Relaxed structures: Nb3Si2

In Nb3Si2, every Nb atom was replaced by V, Mo or W. Each began in the structure of Nb3Si2, and the atoms and the lattice relaxed within its symmetry.

Nb3Si2 (P4/mbm), relaxed in rMS-RPBEl (VASP):
{"group": "P4/mbm", "cell": {"a": 6.73, "c": 3.501}, "sites": [["Nb", "2a", 0, 0, 0], ["Nb", "4h", 0.1713, 0.6713, 0.5], ["Si", "4g", 0.1278, 0.3722, 0]]}

V3Si2 (P4/mbm), relaxed in LDA (VASP):
{"group": "P4/mbm", "cell": {"a": 6.282, "c": 3.189}, "sites": [["Si", "4g", 0.132, 0.368, 0], ["V", "2a", 0, 0, 0], ["V", "4h", 0.1693, 0.6693, 0.5]]}

V3Si2 (P4/mbm), relaxed in rMS-RPBEl (VASP):
{"group": "P4/mbm", "cell": {"a": 6.355, "c": 3.25}, "sites": [["Si", "4g", 0.1319, 0.3681, 0], ["V", "2a", 0, 0, 0], ["V", "4h", 0.1687, 0.6687, 0.5]]}

V3Si2 (P4/mbm), relaxed in HSE06 (our DFT code):
{"group": "P4/mbm", "cell": {"a": 6.293, "c": 3.22}, "sites": [["Si", "4g", 0.1314, 0.3686, 0], ["V", "2a", 0, 0, 0], ["V", "4h", 0.171, 0.671, 0.5]]}

Mo3Si2 (P4/mbm), unstable to distortion according to a learned potential, relaxed in PBEsol (our DFT code):
{"group": "P4/mbm", "cell": {"a": 6.573, "c": 3.256}, "sites": [["Mo", "2a", 0, 0, 0], ["Mo", "4h", 0.1622, 0.6622, 0.5], ["Si", "4g", 0.1336, 0.3664, 0]]}

Mo3Si2 (P4/mbm), unstable to distortion according to a learned potential, relaxed in LDA (VASP):
{"group": "P4/mbm", "cell": {"a": 6.547, "c": 3.24}, "sites": [["Mo", "2a", 0, 0, 0], ["Mo", "4h", 0.1622, 0.6622, 0.5], ["Si", "4g", 0.1337, 0.3663, 0]]}

Mo3Si2 (P4/mbm), unstable to distortion according to a learned potential, relaxed in rMS-RPBEl (VASP):
{"group": "P4/mbm", "cell": {"a": 6.597, "c": 3.278}, "sites": [["Mo", "2a", 0, 0, 0], ["Mo", "4h", 0.1621, 0.6621, 0.5], ["Si", "4g", 0.1337, 0.3663, 0]]}

W3Si2 (P4/mbm), unstable to distortion according to a learned potential, relaxed in PBEsol (our DFT code):
{"group": "P4/mbm", "cell": {"a": 6.574, "c": 3.284}, "sites": [["Si", "4g", 0.1341, 0.3659, 0], ["W", "2a", 0, 0, 0], ["W", "4h", 0.1601, 0.6601, 0.5]]}

W3Si2 (P4/mbm), unstable to distortion according to a learned potential, relaxed in LDA (VASP):
{"group": "P4/mbm", "cell": {"a": 6.553, "c": 3.265}, "sites": [["Si", "4g", 0.1342, 0.3658, 0], ["W", "2a", 0, 0, 0], ["W", "4h", 0.1602, 0.6602, 0.5]]}

W3Si2 (P4/mbm), unstable to distortion according to a learned potential, relaxed in rMS-RPBEl (VASP):
{"group": "P4/mbm", "cell": {"a": 6.59, "c": 3.293}, "sites": [["Si", "4g", 0.1343, 0.3657, 0], ["W", "2a", 0, 0, 0], ["W", "4h", 0.1599, 0.6599, 0.5]]}

Mo3Si2 (P4/mbm), held on the lattice of Nb3Si2, relaxed in PBEsol (our DFT code):
{"group": "P4/mbm", "cell": {"a": 6.702, "c": 3.476}, "sites": [["Mo", "2a", 0, 0, 0], ["Mo", "4h", 0.1602, 0.6602, 0.5], ["Si", "4g", 0.1353, 0.3647, 0]]}

Mo3Si2 (P4/mbm), held on the lattice of Nb3Si2, relaxed in LDA (VASP):
{"group": "P4/mbm", "cell": {"a": 6.689, "c": 3.466}, "sites": [["Mo", "2a", 0, 0, 0], ["Mo", "4h", 0.1599, 0.6599, 0.5], ["Si", "4g", 0.1357, 0.3643, 0]]}

Mo3Si2 (P4/mbm), held on the lattice of Nb3Si2, relaxed in r2SCAN (our DFT code):
{"group": "P4/mbm", "cell": {"a": 6.728, "c": 3.509}, "sites": [["Mo", "2a", 0, 0, 0], ["Mo", "4h", 0.1606, 0.6606, 0.5], ["Si", "4g", 0.1346, 0.3654, 0]]}

Mo3Si2 (P4/mbm), held on the lattice of Nb3Si2, relaxed in rMS-RPBEl (VASP):
{"group": "P4/mbm", "cell": {"a": 6.73, "c": 3.501}, "sites": [["Mo", "2a", 0, 0, 0], ["Mo", "4h", 0.1602, 0.6602, 0.5], ["Si", "4g", 0.1354, 0.3646, 0]]}

Mo3Si2 (P4/mbm), held on the lattice of Nb3Si2, relaxed in HSE06 (our DFT code):
{"group": "P4/mbm", "cell": {"a": 6.697, "c": 3.501}, "sites": [["Mo", "2a", 0, 0, 0], ["Mo", "4h", 0.1606, 0.6606, 0.5], ["Si", "4g", 0.1356, 0.3644, 0]]}
